Relaxed structures: FeTi

In FeTi, a fraction x of the Fe atoms was replaced by Co. Every composition used one cell of 4 atoms with 2 of these sites, and the atoms and the lattice relaxed.

FeCoTi2 (Fm-3m), spin-polarized, relaxed in PBEsol (VASP):
{"group": "Fm-3m", "cell": {"a": 5.851}, "sites": [["Co", "4a", 0, 0, 0], ["Fe", "4b", 0, 0, 0.5], ["Ti", "8c", 0.25, 0.25, 0.25]]}

FeCoTi2 (Fm-3m), spin-polarized, relaxed in PBE (GPAW):
{"group": "Fm-3m", "cell": {"a": 5.943}, "sites": [["Co", "4a", 0, 0, 0], ["Fe", "4b", 0, 0, 0.5], ["Ti", "8c", 0.25, 0.25, 0.25]]}

FeCoTi2 (Fm-3m), spin-polarized, relaxed in r2SCAN (VASP) (doubtful):
{"group": "Fm-3m", "cell": {"a": 5.961}, "sites": [["Co", "4a", 0, 0, 0], ["Fe", "4b", 0, 0, 0.5], ["Ti", "8c", 0.25, 0.25, 0.25]]}
